Relaxed structures: Cr2GaC

In Cr2GaC, every Cr atom was replaced by Mn, Fe or Mo. Each began in the structure of Cr2GaC, and the atoms and the lattice relaxed within its symmetry.

Cr2GaC (C2/m), spin-polarized, relaxed in HSE06 (doubtful):
{"group": "C2/m", "cell": {"a": 5.181, "b": 2.99, "c": 6.718, "beta": 104.93}, "sites": [["C", "2d", 0, 0.5, 0.5], ["Cr", "4i", 0.2244, 0, 0.673], ["Ga", "2a", 0, 0, 0]]}

Mn2GaC (started in C2/m), spin-polarized, relaxed in PBEsol (doubtful: it relaxed to a cell whose proportions differ from the given one's by over 8%):
{"group": "R-3m", "cell": {"a": 2.845, "c": 18.342}, "sites": [["C", "3b", 0, 0, 0.5], ["Ga", "3a", 0, 0, 0], ["Mn", "6c", 0, 0, 0.2226]]}

Fe2GaC (started in C2/m), spin-polarized, not the ground state, relaxed in PBEsol (doubtful: it relaxed to a cell whose proportions differ from the given one's by over 8%):
{"group": "R-3m", "cell": {"a": 2.82, "c": 17.932}, "sites": [["C", "3b", 0, 0, 0.5], ["Fe", "6c", 0, 0, 0.2213], ["Ga", "3a", 0, 0, 0]]}

Fe2GaC (C2/m), spin-polarized, not the ground state, relaxed in HSE06:
{"group": "C2/m", "cell": {"a": 4.84, "b": 2.796, "c": 6.467, "beta": 104.46}, "sites": [["C", "2d", 0, 0.5, 0.5], ["Fe", "4i", 0.2236, 0, 0.671], ["Ga", "2a", 0, 0, 0]]}

Mo2GaC (C2/m), unstable to distortion according to a learned potential, relaxed in r2SCAN:
{"group": "C2/m", "cell": {"a": 5.204, "b": 3.045, "c": 6.921, "beta": 100.77}, "sites": [["C", "2d", 0, 0.5, 0.5], ["Ga", "2a", 0, 0, 0], ["Mo", "4i", 0.2042, 0, 0.6729]]}

Mo2GaC (C2/m), unstable to distortion according to a learned potential, relaxed in PBEsol (doubtful: it relaxed to a cell whose proportions differ from the given one's by over 8%):
{"group": "C2/m", "cell": {"a": 5.173, "b": 3.022, "c": 6.899, "beta": 101.24}, "sites": [["C", "2d", 0, 0.5, 0.5], ["Ga", "2a", 0, 0, 0], ["Mo", "4i", 0.2073, 0, 0.6731]]}

Mo2GaC (C2/m), unstable to distortion according to a learned potential, relaxed in HSE06:
{"group": "C2/m", "cell": {"a": 5.176, "b": 3.035, "c": 6.91, "beta": 99.97}, "sites": [["C", "2d", 0, 0.5, 0.5], ["Ga", "2a", 0, 0, 0], ["Mo", "4i", 0.2015, 0, 0.6697]]}

Mo2GaC (R-3m), held on the lattice of Cr2GaC, relaxed in r2SCAN:
{"group": "R-3m", "cell": {"a": 2.925, "c": 19.067}, "sites": [["C", "3b", 0, 0, 0.5], ["Ga", "3a", 0, 0, 0], ["Mo", "6c", 0, 0, 0.2278]]}

Mo2GaC (started in R-3m), held on the lattice of Cr2GaC, relaxed in PBEsol (doubtful: it relaxed to a cell whose proportions differ from the given one's by over 8%):
{"group": "C2/m", "cell": {"a": 4.914, "b": 2.837, "c": 6.497, "beta": 104.56}, "sites": [["C", "2d", 0, 0.5, 0.5], ["Ga", "2a", 0, 0, 0], ["Mo", "4i", 0.2294, 0, 0.6884]]}

Mo2GaC (R-3m), held on the lattice of Cr2GaC, relaxed in HSE06:
{"group": "R-3m", "cell": {"a": 2.991, "c": 19.471}, "sites": [["C", "3b", 0, 0, 0.5], ["Ga", "3a", 0, 0, 0], ["Mo", "6c", 0, 0, 0.2247]]}
